Computed properties of Ni4In3Al3 (P2/m)

The starting structure is that of Ni2In3 (P-3m1), with half of the In replaced by Al in one ordered arrangement.

Structure relaxed by PBE in the program GPAW. Relaxed separately: the machine-learned potential MACE-MPA-0.

Computing times, on virtual CPUs of a shared server
Method | k-points | One run
PBE (GPAW) | 6×7×4 | 2.8 min on 8 CPUs
MACE-MPA-0 | n/a | under 1 s on 1 CPU
One run is the wall time to compute the 10-atom cell from scratch, at fixed geometry with those k-points, plus any analysis of its bands, orbitals and charges, which differs between methods.

The density of states is a broadened average over interpolated bands, and can be 20% or more from the value at the Fermi level itself. The properties listed below are for a state with no moment on Ni. The k-mesh alone can make changes of about 3% in the density of states, so its trend here is hardly resolved.

The crystal is monoclinic (P2/m). Its primitive cell in POSCAR format:
Ni4In3Al3
1.0
5.1716 0 0.0015
0 -4.2015 0
0.0416 0 -7.3891
Al Ni In
3 4 3
Direct
0.3392 0 0.6512
0.6608 0 0.3488
0 0.5 0.5
0.1393 0.5 0.8103
0.8567 0 0.6517
0.1433 0 0.3483
0.8607 0.5 0.1897
0.6331 0.5 0.8184
0 0 0
0.3669 0.5 0.1816

At 0 K, MACE-MPA-0 finds no imaginary vibration in a supercell of 40 atoms.

Property | Method and value
Formation energy (eV/atom) | PBE gives −0.362, MACE-MPA-0 gives −0.349
Volume per atom (Å³) | PBE gives 16.06, MACE-MPA-0 gives 16.00
Bulk modulus (GPa) | MACE-MPA-0 gives 104
Density of states at E_F (states/eV per atom) | PBE gives 0.32

It has no band gap in PBE, and the states at the Fermi level are mainly Ni d.